Relaxed structures: Sr2Cu2O5

A uniaxial stress strained Sr2Cu2O5 along [001]. Positive strain is tensile. The atoms and the rest of the lattice relaxed, so that the only stress is the imposed one.

Sr2Cu2O5 (Pbam), relaxed in r2SCAN+D3(BJ):
{"group": "Pbam", "cell": {"a": 5.449, "b": 10.834, "c": 3.69}, "sites": [["Cu", "4h", 0.2419, 0.3785, 0.5], ["O", "2b", 0, 0, 0.5], ["O", "4g", 0.2015, 0.4023, 0], ["O", "4h", 0.0134, 0.7321, 0.5], ["Sr", "4g", 0.2151, 0.135, 0]]}

Sr2Cu2O5 (Pbam), -1% uniaxial strain along [001], relaxed in r2SCAN:
{"group": "Pbam", "cell": {"a": 5.495, "b": 10.931, "c": 3.666}, "sites": [["Cu", "4h", 0.2436, 0.3783, 0.5], ["O", "2b", 0, 0, 0.5], ["O", "4g", 0.2009, 0.4035, 0], ["O", "4h", 0.0091, 0.7325, 0.5], ["Sr", "4g", 0.2173, 0.1347, 0]]}

Sr2Cu2O5 (Pbam), -1% uniaxial strain along [001], relaxed in PBEsol:
{"group": "Pbam", "cell": {"a": 5.465, "b": 10.896, "c": 3.649}, "sites": [["Cu", "4h", 0.2424, 0.3773, 0.5], ["O", "2b", 0, 0, 0.5], ["O", "4g", 0.197, 0.4043, 0], ["O", "4h", 0.0142, 0.7343, 0.5], ["Sr", "4g", 0.2151, 0.1345, 0]]}

Sr2Cu2O5 (Pbam), -1% uniaxial strain along [001], relaxed in r2SCAN+D3(BJ):
{"group": "Pbam", "cell": {"a": 5.466, "b": 10.881, "c": 3.653}, "sites": [["Cu", "4h", 0.242, 0.3785, 0.5], ["O", "2b", 0, 0, 0.5], ["O", "4g", 0.1986, 0.4038, 0], ["O", "4h", 0.0113, 0.7329, 0.5], ["Sr", "4g", 0.216, 0.1348, 0]]}

Sr2Cu2O5 (Pbam), -1% uniaxial strain along [001], relaxed in HSE06:
{"group": "Pbam", "cell": {"a": 5.544, "b": 11.016, "c": 3.626}, "sites": [["Cu", "4h", 0.2409, 0.3857, 0.5], ["O", "2b", 0, 0, 0.5], ["O", "4g", 0.2055, 0.4087, 0], ["O", "4h", 0.0007, 0.2767, 0.5], ["Sr", "4g", 0.2169, 0.1374, 0]]}

Sr2Cu2O5 (Pbam), -2% uniaxial strain along [001], relaxed in r2SCAN:
{"group": "Pbam", "cell": {"a": 5.513, "b": 10.978, "c": 3.629}, "sites": [["Cu", "4h", 0.2435, 0.3784, 0.5], ["O", "2b", 0, 0, 0.5], ["O", "4g", 0.198, 0.4049, 0], ["O", "4h", 0.0072, 0.7331, 0.5], ["Sr", "4g", 0.2184, 0.1346, 0]]}

Sr2Cu2O5 (Pbam), -2% uniaxial strain along [001], relaxed in PBEsol:
{"group": "Pbam", "cell": {"a": 5.483, "b": 10.939, "c": 3.613}, "sites": [["Cu", "4h", 0.2423, 0.3773, 0.5], ["O", "2b", 0, 0, 0.5], ["O", "4g", 0.1938, 0.4056, 0], ["O", "4h", 0.0125, 0.7351, 0.5], ["Sr", "4g", 0.216, 0.1343, 0]]}

Sr2Cu2O5 (Pbam), -2% uniaxial strain along [001], relaxed in r2SCAN+D3(BJ):
{"group": "Pbam", "cell": {"a": 5.484, "b": 10.927, "c": 3.616}, "sites": [["Cu", "4h", 0.2421, 0.3785, 0.5], ["O", "2b", 0, 0, 0.5], ["O", "4g", 0.1959, 0.4051, 0], ["O", "4h", 0.0093, 0.7335, 0.5], ["Sr", "4g", 0.2171, 0.1346, 0]]}

Sr2Cu2O5 (Pbam), -2% uniaxial strain along [001], relaxed in HSE06:
{"group": "Pbam", "cell": {"a": 5.563, "b": 11.064, "c": 3.589}, "sites": [["Cu", "4h", 0.2415, 0.3858, 0.5], ["O", "2b", 0, 0, 0.5], ["O", "4g", 0.2022, 0.41, 0], ["O", "4h", 0.0038, 0.2758, 0.5], ["Sr", "4g", 0.2189, 0.1374, 0]]}

Sr2Cu2O5 (Pbam), -3% uniaxial strain along [001], relaxed in r2SCAN:
{"group": "Pbam", "cell": {"a": 5.532, "b": 11.023, "c": 3.592}, "sites": [["Cu", "4h", 0.2437, 0.3785, 0.5], ["O", "2b", 0, 0, 0.5], ["O", "4g", 0.1954, 0.4062, 0], ["O", "4h", 0.0051, 0.7337, 0.5], ["Sr", "4g", 0.2196, 0.1344, 0]]}

Sr2Cu2O5 (Pbam), -3% uniaxial strain along [001], relaxed in PBEsol:
{"group": "Pbam", "cell": {"a": 5.502, "b": 10.982, "c": 3.576}, "sites": [["Cu", "4h", 0.2424, 0.3773, 0.5], ["O", "2b", 0, 0, 0.5], ["O", "4g", 0.191, 0.4069, 0], ["O", "4h", 0.0105, 0.7357, 0.5], ["Sr", "4g", 0.2172, 0.1341, 0]]}

Sr2Cu2O5 (Pbam), -3% uniaxial strain along [001], relaxed in r2SCAN+D3(BJ):
{"group": "Pbam", "cell": {"a": 5.504, "b": 10.972, "c": 3.579}, "sites": [["Cu", "4h", 0.2423, 0.3786, 0.5], ["O", "2b", 0, 0, 0.5], ["O", "4g", 0.1933, 0.4064, 0], ["O", "4h", 0.0072, 0.7341, 0.5], ["Sr", "4g", 0.2183, 0.1344, 0]]}

Sr2Cu2O5 (Pbam), -3% uniaxial strain along [001], relaxed in HSE06:
{"group": "Pbam", "cell": {"a": 5.584, "b": 11.11, "c": 3.553}, "sites": [["Cu", "4h", 0.2422, 0.3858, 0.5], ["O", "2b", 0, 0, 0.5], ["O", "4g", 0.1991, 0.4113, 0], ["O", "4h", 0.0069, 0.275, 0.5], ["Sr", "4g", 0.2211, 0.1374, 0]]}

Sr2Cu2O5 (Pbam), -3% uniaxial strain along [001], other dimensions held, relaxed in r2SCAN:
{"group": "Pbam", "cell": {"a": 5.478, "b": 10.886, "c": 3.592}, "sites": [["Cu", "4h", 0.2412, 0.3789, 0.5], ["O", "2b", 0, 0, 0.5], ["O", "4g", 0.1941, 0.4057, 0], ["O", "4h", 0.0099, 0.7336, 0.5], ["Sr", "4g", 0.2168, 0.1349, 0]]}

Sr2Cu2O5 (Pbam), -3% uniaxial strain along [001], other dimensions held, relaxed in PBEsol:
{"group": "Pbam", "cell": {"a": 5.448, "b": 10.85, "c": 3.576}, "sites": [["Cu", "4h", 0.2398, 0.378, 0.5], ["O", "2b", 0, 0, 0.5], ["O", "4g", 0.1893, 0.4067, 0], ["O", "4h", 0.015, 0.7354, 0.5], ["Sr", "4g", 0.2145, 0.1346, 0]]}

Sr2Cu2O5 (Pbam), -3% uniaxial strain along [001], other dimensions held, relaxed in r2SCAN+D3(BJ):
{"group": "Pbam", "cell": {"a": 5.45, "b": 10.835, "c": 3.579}, "sites": [["Cu", "4h", 0.2398, 0.3791, 0.5], ["O", "2b", 0, 0, 0.5], ["O", "4g", 0.1919, 0.406, 0], ["O", "4h", 0.0119, 0.7339, 0.5], ["Sr", "4g", 0.2155, 0.1349, 0]]}

Sr2Cu2O5 (Pbam), -3% uniaxial strain along [001], other dimensions held, relaxed in HSE06:
{"group": "Pbam", "cell": {"a": 5.527, "b": 10.97, "c": 3.553}, "sites": [["Cu", "4h", 0.2402, 0.3854, 0.5], ["O", "2b", 0, 0, 0.5], ["O", "4g", 0.1983, 0.4102, 0], ["O", "4h", 0.0015, 0.2745, 0.5], ["Sr", "4g", 0.2182, 0.1375, 0]]}
